Relaxed structures: InAl2As2Sb

In InAl2As2Sb, every Sb atom was replaced by P or Bi. Each began in the structure of InAl2As2Sb, and the atoms and the lattice relaxed within its symmetry.

InAl2As2Sb (P3m1), relaxed in r2SCAN (our DFT code):
{"group": "P3m1", "cell": {"a": 4.234, "c": 10.357}, "sites": [["Al", "1b", "1/3", "2/3", 0.3526], ["Al", "1c", "2/3", "1/3", 0.6611], ["As", "1b", "1/3", "2/3", 0.5907], ["As", "1c", "2/3", "1/3", 0.8973], ["In", "1a", 0, 0, 0.9881], ["Sb", "1a", 0, 0, 0.2601]]}

InAl2As2Sb (P3m1), relaxed in PBEsol+D3(BJ) (GPAW):
{"group": "P3m1", "cell": {"a": 4.181, "c": 10.218}, "sites": [["Al", "1b", "1/3", "2/3", 0.3522], ["Al", "1c", "2/3", "1/3", 0.6605], ["As", "1b", "1/3", "2/3", 0.5916], ["As", "1c", "2/3", "1/3", 0.8982], ["In", "1a", 0, 0, 0.9885], ["Sb", "1a", 0, 0, 0.2591]]}

InAl2As2Sb (P3m1), relaxed in MS2 (VASP):
{"group": "P3m1", "cell": {"a": 4.228, "c": 10.344}, "sites": [["Al", "1b", "1/3", "2/3", 0.3525], ["Al", "1c", "2/3", "1/3", 0.6613], ["As", "1b", "1/3", "2/3", 0.5909], ["As", "1c", "2/3", "1/3", 0.8978], ["In", "1a", 0, 0, 0.9882], ["Sb", "1a", 0, 0, 0.2593]]}

InAl2As2Sb (P3m1), relaxed in PBEsol+D3 (SIESTA):
{"group": "P3m1", "cell": {"a": 4.218, "c": 10.308}, "sites": [["Al", "1b", "1/3", "2/3", 0.3522], ["Al", "1c", "2/3", "1/3", 0.6603], ["As", "1b", "1/3", "2/3", 0.5914], ["As", "1c", "2/3", "1/3", 0.8977], ["In", "1a", 0, 0, 0.9887], ["Sb", "1a", 0, 0, 0.2597]]}

InAl2As2P (P3m1), relaxed in r2SCAN (our DFT code):
{"group": "P3m1", "cell": {"a": 4.06, "c": 10.001}, "sites": [["Al", "1b", "1/3", "2/3", 0.334], ["Al", "1c", "2/3", "1/3", 0.6599], ["As", "1b", "1/3", "2/3", 0.5803], ["As", "1c", "2/3", "1/3", 0.9038], ["In", "1a", 0, 0, 0.008], ["P", "1a", 0, 0, 0.2639]]}

InAl2As2P (P3m1), relaxed in PBEsol (our DFT code):
{"group": "P3m1", "cell": {"a": 4.053, "c": 9.973}, "sites": [["Al", "1b", "1/3", "2/3", 0.3333], ["Al", "1c", "2/3", "1/3", 0.6599], ["As", "1b", "1/3", "2/3", 0.5801], ["As", "1c", "2/3", "1/3", 0.9044], ["In", "1a", 0, 0, 0.0085], ["P", "1a", 0, 0, 0.2639]]}

InAl2As2P (P3m1), relaxed in MS2 (VASP):
{"group": "P3m1", "cell": {"a": 4.052, "c": 9.996}, "sites": [["Al", "1b", "1/3", "2/3", 0.3337], ["Al", "1c", "2/3", "1/3", 0.66], ["As", "1b", "1/3", "2/3", 0.5802], ["As", "1c", "2/3", "1/3", 0.904], ["In", "1a", 0, 0, 0.0079], ["P", "1a", 0, 0, 0.2642]]}

InAl2As2P (P3m1), relaxed in PBEsol+D3 (SIESTA):
{"group": "P3m1", "cell": {"a": 4.049, "c": 9.965}, "sites": [["Al", "1b", "1/3", "2/3", 0.3331], ["Al", "1c", "2/3", "1/3", 0.6597], ["As", "1b", "1/3", "2/3", 0.5801], ["As", "1c", "2/3", "1/3", 0.9042], ["In", "1a", 0, 0, 0.0088], ["P", "1a", 0, 0, 0.2642]]}

InAl2As2Bi (P3m1), relaxed in r2SCAN (our DFT code):
{"group": "P3m1", "cell": {"a": 4.276, "c": 10.465}, "sites": [["Al", "1b", "1/3", "2/3", 0.3575], ["Al", "1c", "2/3", "1/3", 0.6615], ["As", "1b", "1/3", "2/3", 0.5932], ["As", "1c", "2/3", "1/3", 0.8956], ["Bi", "1a", 0, 0, 0.259], ["In", "1a", 0, 0, 0.9831]]}

InAl2As2Bi (P3m1), relaxed in PBEsol (our DFT code):
{"group": "P3m1", "cell": {"a": 4.268, "c": 10.441}, "sites": [["Al", "1b", "1/3", "2/3", 0.3581], ["Al", "1c", "2/3", "1/3", 0.6611], ["As", "1b", "1/3", "2/3", 0.5941], ["As", "1c", "2/3", "1/3", 0.8959], ["Bi", "1a", 0, 0, 0.2582], ["In", "1a", 0, 0, 0.9826]]}

InAl2As2Bi (P3m1), relaxed in PBEsol+D3(BJ) (GPAW):
{"group": "P3m1", "cell": {"a": 4.223, "c": 10.334}, "sites": [["Al", "1b", "1/3", "2/3", 0.3579], ["Al", "1c", "2/3", "1/3", 0.6607], ["As", "1b", "1/3", "2/3", 0.5946], ["As", "1c", "2/3", "1/3", 0.8962], ["Bi", "1a", 0, 0, 0.2576], ["In", "1a", 0, 0, 0.9829]]}

InAl2As2Bi (P3m1), relaxed in MS2 (VASP):
{"group": "P3m1", "cell": {"a": 4.263, "c": 10.454}, "sites": [["Al", "1b", "1/3", "2/3", 0.3576], ["Al", "1c", "2/3", "1/3", 0.6616], ["As", "1b", "1/3", "2/3", 0.5932], ["As", "1c", "2/3", "1/3", 0.896], ["Bi", "1a", 0, 0, 0.2578], ["In", "1a", 0, 0, 0.9838]]}

InAl2As2Bi (P3m1), relaxed in PBEsol+D3 (SIESTA):
{"group": "P3m1", "cell": {"a": 4.261, "c": 10.421}, "sites": [["Al", "1b", "1/3", "2/3", 0.3579], ["Al", "1c", "2/3", "1/3", 0.6605], ["As", "1b", "1/3", "2/3", 0.5945], ["As", "1c", "2/3", "1/3", 0.8958], ["Bi", "1a", 0, 0, 0.2582], ["In", "1a", 0, 0, 0.9832]]}

InAl2As2Bi (P3m1), held on the lattice of InAl2As2Sb, relaxed in r2SCAN (our DFT code):
{"group": "P3m1", "cell": {"a": 4.234, "c": 10.358}, "sites": [["Al", "1b", "1/3", "2/3", 0.3577], ["Al", "1c", "2/3", "1/3", 0.661], ["As", "1b", "1/3", "2/3", 0.5938], ["As", "1c", "2/3", "1/3", 0.8955], ["Bi", "1a", 0, 0, 0.2587], ["In", "1a", 0, 0, 0.9833]]}

InAl2As2Bi (P3m1), held on the lattice of InAl2As2Sb, relaxed in PBEsol (our DFT code):
{"group": "P3m1", "cell": {"a": 4.224, "c": 10.322}, "sites": [["Al", "1b", "1/3", "2/3", 0.3583], ["Al", "1c", "2/3", "1/3", 0.6605], ["As", "1b", "1/3", "2/3", 0.5948], ["As", "1c", "2/3", "1/3", 0.8958], ["Bi", "1a", 0, 0, 0.258], ["In", "1a", 0, 0, 0.9827]]}

InAl2As2Bi (P3m1), held on the lattice of InAl2As2Sb, relaxed in MS2 (VASP):
{"group": "P3m1", "cell": {"a": 4.228, "c": 10.344}, "sites": [["Al", "1b", "1/3", "2/3", 0.3575], ["Al", "1c", "2/3", "1/3", 0.661], ["As", "1b", "1/3", "2/3", 0.5936], ["As", "1c", "2/3", "1/3", 0.896], ["Bi", "1a", 0, 0, 0.2577], ["In", "1a", 0, 0, 0.9842]]}

InAl2As2Bi (P3m1), held on the lattice of InAl2As2Sb, relaxed in PBEsol+D3 (SIESTA):
{"group": "P3m1", "cell": {"a": 4.218, "c": 10.308}, "sites": [["Al", "1b", "1/3", "2/3", 0.3582], ["Al", "1c", "2/3", "1/3", 0.6599], ["As", "1b", "1/3", "2/3", 0.5952], ["As", "1c", "2/3", "1/3", 0.8955], ["Bi", "1a", 0, 0, 0.258], ["In", "1a", 0, 0, 0.9832]]}
